Computed properties of Al2V2N4SO (Cm)

This crystal was derived from AlVN2O (Cm; itself made from Si2N2O by substitution) by replacing 50% of the O by S in an ordered pattern.

Method
We optimised the atoms and lattice with plane-wave PBE in VASP, keeping the symmetry. We then ran G0W0@PBE (VASP) on the result. For comparison we relaxed it with the machine-learned potential PET-OMAD-S.

The G0W0@PBE gap is rough, as its k-mesh is coarse. The formation energy's elemental references include the S8 molecule.

Structure
The crystal is monoclinic (Cm). Its primitive cell in POSCAR format:
Al2V2N4SO
1.0
2.8903 -5.1987 0.013
2.8903 5.1987 0.013
0.0224 0 5.1315
N S O Al V
4 1 1 2 2
Direct
0.6607 0.1163 0.6117
0.3428 0.9343 0.1263
0.9343 0.3428 0.1263
0.1163 0.6607 0.6117
0.7061 0.7061 0.1983
0.2063 0.2063 0.7145
0.324 0.0035 0.7638
0.0035 0.324 0.7638
0.6594 0.0466 0.2846
0.0466 0.6594 0.2846

Stability
At 0 K, PBE finds no imaginary vibration at the zone centre. Its PBE energy of mixing from AlVN2O and AlVN2S in the Cm structure is −8 meV/atom.

Properties
Property | Method and value
Band gap (eV) | PBE gives 1.43, G0W0@PBE gives 2.85
Formation energy (eV/atom) | PBE gives −1.141
Volume per atom (Å³) | PBE gives 15.42, PET-OMAD-S gives 15.06
Mean static permittivity | PBE gives 12.2
Bulk modulus (GPa) | PET-OMAD-S gives 60
Mean electronic permittivity | PBE gives 6.77

In PBE the gap is indirect; the valence edge is mainly N p, S p and O p; the conduction edge is mainly V d.

Computing times, on virtual CPUs of a shared server
Method | k-points | One run
PBE (VASP) | 5×5×5 | 4.3 min on 1 CPU
r2SCAN+rVV10 (VASP) | 5×5×5 | 5.3 min on 2 CPUs
PBE0 (VASP) | 3×3×3 | 5.4 min on 6 CPUs
G0W0@PBE (VASP) | 2×2×2 | 7.9 min on 12 CPUs
PET-OMAD-S | n/a | under 1 s on 1 CPU
One run is the wall time to compute the 10-atom cell from scratch, at fixed geometry with those k-points, plus any analysis of its bands, orbitals and charges, which differs between methods.